Magnetic moments of Fe4CoB2As (I4/mcm)

The starting structure is that of MnFe4B2P (I4/mcm), with Mn replaced by Co, and P replaced by As.

VASP relaxed the atoms and the lattice in PBE, with PBE PAW potentials (B, Fe_pv, Co, As), a 520 eV cutoff, Gaussian smearing of 0.1 eV and 7×7×7 k-points along the computed cell's own vectors. The spins are collinear and spin–orbit coupling is left out, so no moment has an orbital part. An atom's moment is the part within a sphere round it, so the atoms' moments needn't add up to the cell's. In a test, such moments on V to Ni lay typically 0.2 to 0.4 μB from measured ordered moments.

Computing times, on virtual CPUs of a shared server
Method | k-points | Work | Runs | Total CPU time
PBE (VASP) | 7×7×7 | 1 cell of 16 atoms, relaxed | 5 | 29 h
A total includes any relaxation, mostly from another method's geometry, and further runs for band edges, spin states, other properties or references, whose cells and meshes can differ.

The PBE formation energy is against the pure elements, each relaxed by the same method, and has no fitted corrections. In a test on known compounds, such values lay typically 0.05 eV per atom from measured enthalpies, and over 0.18 in one case of ten. It doesn't show whether the crystal is stable against other compounds.

The crystal is tetragonal (I4/mcm). Its 16-atom cell in JSON:
{"lattice_angstrom": [[-2.727, 2.727, 5.3762], [2.727, -2.727, 5.3762], [2.727, 2.727, -5.3762]], "species": ["B", "B", "B", "B", "Fe", "Fe", "Fe", "Fe", "Fe", "Fe", "Fe", "Fe", "Co", "Co", "As", "As"], "fractional": [[0.8786, 0.3786, 0.2571], [0.1214, 0.6214, 0.7429], [0.3786, 0.1214, 0.5], [0.6214, 0.8786, 0.5], [0.5352, 0.0352, 0.8346], [0.2006, 0.7006, 0.1654], [0.0352, 0.2006, 0.5], [0.7006, 0.5352, 0.5], [0.4648, 0.9648, 0.1654], [0.7994, 0.2994, 0.8346], [0.9648, 0.7994, 0.5], [0.2994, 0.4648, 0.5], [0.5, 0.5, 0.0], [0.0, 0.0, 0.0], [0.25, 0.25, 0.0], [0.75, 0.75, 0.0]]}

Spin moments in μB, in the same order of atoms:
PBE: −0.08 −0.08 −0.08 −0.08 1.66 1.66 1.66 1.66 1.66 1.66 1.66 1.66 0.82 0.82 −0.06 −0.06

Property | Method and value
Net spin moment of the 16-atom cell | PBE gives 14.18 μB
Formation energy | PBE gives −0.228 eV/atom
Volume | PBE gives 10.00 Å³ per atom

In PBE the state given has parallel spins, and no gap or one of under 0.1 eV. Its spins started with sizes of 3 μB on Fe and 2.5 μB on Co. The crystal was first relaxed from a start with parallel spins, and one other pattern of signs was then tried at that geometry. That ended with much the same moments as the first. An order that wasn't tried may lie lower. The relaxation kept the symmetry of the atoms and their starting spins. Any distortions of under 0.02 Å were then averaged out.